Relaxed structures: BaTiO3

In BaTiO3, one Ba atom in 8 was replaced by Sr or Y. All runs used one cell of 40 atoms, in which the atoms and the lattice relaxed.

BaTiO3 (P4mm), relaxed in r2SCAN+rVV10:
{"group": "P4mm", "cell": {"a": 3.967, "c": 4.066}, "sites": [["Ba", "1a", 0, 0, 0.9943], ["O", "1b", 0.5, 0.5, 0.0259], ["O", "2c", 0, 0.5, 0.5126], ["Ti", "1b", 0.5, 0.5, 0.4775]]}

BaTiO3 (P4mm), relaxed in HISS+SOC:
{"group": "P4mm", "cell": {"a": 3.943, "c": 4.087}, "sites": [["Ba", "1a", 0, 0, 0.9912], ["O", "1b", 0.5, 0.5, 0.0329], ["O", "2c", 0, 0.5, 0.5131], ["Ti", "1b", 0.5, 0.5, 0.4727]]}

Sr substituting for Ba in BaTiO3 (P4mm), 1 in 8, relaxed in r2SCAN:
{"group": "I4mm", "cell": {"a": 11.213, "c": 8.171}, "sites": [["Ba", "2a", 0, 0, 0.4969], ["Ba", "4b", 0, 0.5, 0.4964], ["Ba", "8c", 0.2498, 0.2498, 0.4965], ["O", "8c", 0.1234, 0.1234, 0.761], ["O", "8c", 0.1241, 0.1241, 0.2547], ["O", "8d", 0, 0.2469, 0.0129], ["O", "8d", 0, 0.2486, 0.5152], ["O", "16e", 0.1253, 0.3744, 0.2563], ["Sr", "2a", 0, 0, 0.9888], ["Ti", "8d", 0, 0.2482, 0.2361], ["Ti", "8d", 0, 0.2493, 0.7392]]}

Sr substituting for Ba in BaTiO3 (P4mm), 1 in 8, relaxed in PBEsol:
{"group": "I4mm", "cell": {"a": 11.167, "c": 8.051}, "sites": [["Ba", "2a", 0, 0, 0.4978], ["Ba", "4b", 0, 0.5, 0.4974], ["Ba", "8c", 0.2499, 0.2499, 0.4975], ["O", "8c", 0.1235, 0.1235, 0.7605], ["O", "8c", 0.1241, 0.1241, 0.2544], ["O", "8d", 0, 0.2475, 0.0104], ["O", "8d", 0, 0.2487, 0.5119], ["O", "16e", 0.1253, 0.3745, 0.2562], ["Sr", "2a", 0, 0, 0.9907], ["Ti", "8d", 0, 0.2485, 0.2388], ["Ti", "8d", 0, 0.2493, 0.7413]]}

Sr substituting for Ba in BaTiO3 (P4mm), 1 in 8, relaxed in r2SCAN+rVV10:
{"group": "I4mm", "cell": {"a": 11.198, "c": 8.083}, "sites": [["Ba", "2a", 0, 0, 0.4981], ["Ba", "4b", 0, 0.5, 0.4976], ["Ba", "8c", 0.2498, 0.2498, 0.4977], ["O", "8c", 0.1234, 0.1234, 0.7603], ["O", "8c", 0.124, 0.124, 0.254], ["O", "8d", 0, 0.2471, 0.011], ["O", "8d", 0, 0.2487, 0.5125], ["O", "16e", 0.1253, 0.3744, 0.2559], ["Sr", "2a", 0, 0, 0.9918], ["Ti", "8d", 0, 0.2484, 0.2385], ["Ti", "8d", 0, 0.2492, 0.741]]}

Sr substituting for Ba in BaTiO3 (P4mm), 1 in 8, relaxed in HSE06:
{"group": "I4mm", "cell": {"a": 11.153, "c": 8.21}, "sites": [["Ba", "2a", 0, 0, 0.4955], ["Ba", "4b", 0, 0.5, 0.4949], ["Ba", "8c", 0.2498, 0.2498, 0.495], ["O", "8c", 0.1235, 0.1235, 0.7615], ["O", "8c", 0.1242, 0.1242, 0.2558], ["O", "8d", 0, 0.2469, 0.0151], ["O", "8d", 0, 0.2487, 0.5178], ["O", "16e", 0.1252, 0.3744, 0.2568], ["Sr", "2a", 0, 0, 0.9852], ["Ti", "8d", 0, 0.2481, 0.2342], ["Ti", "8d", 0, 0.2495, 0.7375]]}

Sr substituting for Ba in BaTiO3 (P4mm), 1 in 8, relaxed in HISS+SOC:
{"group": "I4mm", "cell": {"a": 11.13, "c": 8.117}, "sites": [["Ba", "2a", 0, 0, 0.5032], ["Ba", "4b", 0, 0.5, 0.0038], ["Ba", "8c", 0.2498, 0.2498, 0.5037], ["O", "8c", 0.1235, 0.1235, 0.2393], ["O", "8c", 0.1241, 0.1241, 0.7455], ["O", "8d", 0, 0.247, 0.9862], ["O", "8d", 0, 0.2486, 0.4839], ["O", "16e", 0.1253, 0.3744, 0.744], ["Sr", "2a", 0, 0, 0.0112], ["Ti", "8d", 0, 0.2482, 0.764], ["Ti", "8d", 0, 0.2493, 0.2609]]}

Y substituting for Ba in BaTiO3 (P4mm), 1 in 8, relaxed in r2SCAN:
{"group": "I4mm", "cell": {"a": 11.252, "c": 8.027}, "sites": [["Ba", "2a", 0, 0, 0.4966], ["Ba", "4b", 0, 0.5, 0.0002], ["Ba", "8c", 0.2498, 0.2498, 0.0006], ["O", "8c", 0.1182, 0.1182, 0.7683], ["O", "8c", 0.124, 0.124, 0.2532], ["O", "8d", 0, 0.2431, 0.0084], ["O", "8d", 0, 0.2476, 0.5093], ["O", "16e", 0.1253, 0.3733, 0.7542], ["Ti", "8d", 0, 0.2445, 0.244], ["Ti", "8d", 0, 0.254, 0.746], ["Y", "2a", 0, 0, 0.9416]]}

Y substituting for Ba in BaTiO3 (P4mm), 1 in 8, relaxed in PBEsol:
{"group": "I4mm", "cell": {"a": 11.189, "c": 7.944}, "sites": [["Ba", "2a", 0, 0, 0.4967], ["Ba", "4b", 0, 0.5, 0.0014], ["Ba", "8c", 0.2498, 0.2498, 0.0016], ["O", "8c", 0.1182, 0.1182, 0.7674], ["O", "8c", 0.124, 0.124, 0.2518], ["O", "8d", 0, 0.244, 0.0058], ["O", "8d", 0, 0.2475, 0.5065], ["O", "16e", 0.1255, 0.3734, 0.7536], ["Ti", "8d", 0, 0.2451, 0.2475], ["Ti", "8d", 0, 0.2537, 0.7493], ["Y", "2a", 0, 0, 0.9434]]}

Y substituting for Ba in BaTiO3 (P4mm), 1 in 8, relaxed in r2SCAN+rVV10:
{"group": "I4mm", "cell": {"a": 11.221, "c": 7.97}, "sites": [["Ba", "2a", 0, 0, 0.4977], ["Ba", "4b", 0, 0.5, 0.0013], ["Ba", "8c", 0.2499, 0.2499, 0.5017], ["O", "8c", 0.1183, 0.1183, 0.7676], ["O", "8c", 0.1236, 0.1236, 0.2508], ["O", "8d", 0, 0.2434, 0.0061], ["O", "8d", 0, 0.2474, 0.5069], ["O", "16e", 0.1255, 0.3734, 0.7535], ["Ti", "8d", 0, 0.2451, 0.2469], ["Ti", "8d", 0, 0.2534, 0.749], ["Y", "2a", 0, 0, 0.948]]}
